Relaxed structures: Al4PAs2Sb

One point defect at a time was put into Al4PAs2Sb: As vacancy (site 2 of 2); Al-on-Sb antisite. The perfect cell has 32 atoms. Its lattice was held, and the atoms relaxed.

A neutral As vacancy (site 2 of 2) in Al4PAs2Sb (R3m), 32-atom cell, spin-polarized, relaxed in PBEsol (VASP):
{"group": "R3m", "cell": {"a": 8.124, "c": 39.918}, "sites": [["Al", "3a", 0, 0, 0.2491], ["Al", "3a", 0, 0, 0.5015], ["Al", "3a", 0, 0, 0.7565], ["Al", "3a", 0, 0, 0.9665], ["Al", "9b", 0.001, 0.5005, 0.5009], ["Al", "9b", 0.0049, 0.5025, 0.7548], ["Al", "9b", 0.0104, 0.5052, 0.9975], ["Al", "9b", 0.1729, 0.3458, 0.5861], ["As", "3a", 0, 0, 0.1873], ["As", "9b", 0.0013, 0.5007, 0.9363], ["As", "9b", 0.1684, 0.3369, 0.5228], ["P", "3a", 0, 0, 0.4393], ["P", "9b", 0, 0.5, 0.4408], ["Sb", "3a", 0, 0, 0.6898], ["Sb", "9b", 0.0417, 0.5209, 0.686]]}

A neutral Al-on-Sb antisite in Al4PAs2Sb (R3m), 32-atom cell, spin-polarized, relaxed in PBEsol (VASP):
{"group": "R3m", "cell": {"a": 8.124, "c": 39.918}, "sites": [["Al", "3a", 0, 0, 0.2479], ["Al", "3a", 0, 0, 0.4996], ["Al", "3a", 0, 0, 0.6942], ["Al", "3a", 0, 0, 0.757], ["Al", "3a", 0, 0, 0.9964], ["Al", "9b", 0.0012, 0.5006, 0.7565], ["Al", "9b", 0.1672, 0.3343, 0.5807], ["Al", "9b", 0.1678, 0.3355, 0.8331], ["Al", "9b", 0.1757, 0.3513, 0.3279], ["As", "3a", 0, 0, 0.1869], ["As", "3a", 0, 0, 0.9347], ["As", "9b", 0.1668, 0.3336, 0.267], ["As", "9b", 0.167, 0.3339, 0.5193], ["P", "3a", 0, 0, 0.4401], ["P", "9b", 0.1676, 0.3351, 0.774], ["Sb", "9b", 0.1689, 0.3377, 0.0226]]}
